Crystal record: B6As2PSb3 (P31m)

B6As2PSb3 was derived from Al2PSb (P3m1; itself made from AlP by substitution) by replacing Al by B, then replacing 66.7% of the P by As in an ordered pattern.

The geometry is from PBE (VASP, 520 eV cutoff) under symmetry constraints. Single-point runs followed with the hybrid HSE06 (VASP). Values from the machine-learned potential SevenNet-l3i5 follow a separate relaxation.

Computing times, on virtual CPUs of a shared server
Method | k-points | One run
PBE (VASP) | 4×5×5 | 87 s on 1 CPU
HSE06 (VASP) | 3×3×3 | 5.1 min on 4 CPUs
SevenNet-l3i5 | n/a | under 1 s on 1 CPU
One run is the wall time to compute the 12-atom cell from scratch, at fixed geometry with those k-points, plus any analysis of its bands, orbitals and charges, which differs between methods.

The formation energy's elemental references include orthorhombic P.

data_B6As2PSb3
_symmetry_space_group_name_H-M 'P31m'
_symmetry_Int_Tables_number 157
_cell_length_a 6.11
_cell_length_b 6.11
_cell_length_c 5.847
_cell_angle_alpha 90
_cell_angle_beta 90
_cell_angle_gamma 120
loop_
_atom_site_label
_atom_site_fract_x
_atom_site_fract_y
_atom_site_fract_z
B1 0 0.3173 0.9821
B2 0.3333 0.6667 0.5141
B3 0 0 0.5352
As1 0.3333 0.6667 0.8702
P1 0 0 0.872
Sb1 0 0.3291 0.3759

Method | Band gap (eV) | Formation energy (eV/atom) | Volume per atom (Å³) | Bulk modulus (GPa)
PBE | 0.46 | 0.216 | 15.75 | 115
HSE06 | 1.08 | n/a | n/a | n/a
SevenNet-l3i5 | n/a | 0.187 | 15.30 | 128

In PBE the gap is indirect; the valence edge is mainly B p and Sb p; the conduction edge is mainly B s, As s and B p.

At 0 K, PBE finds no imaginary vibration at the zone centre. In PBE it is unstable against its elements.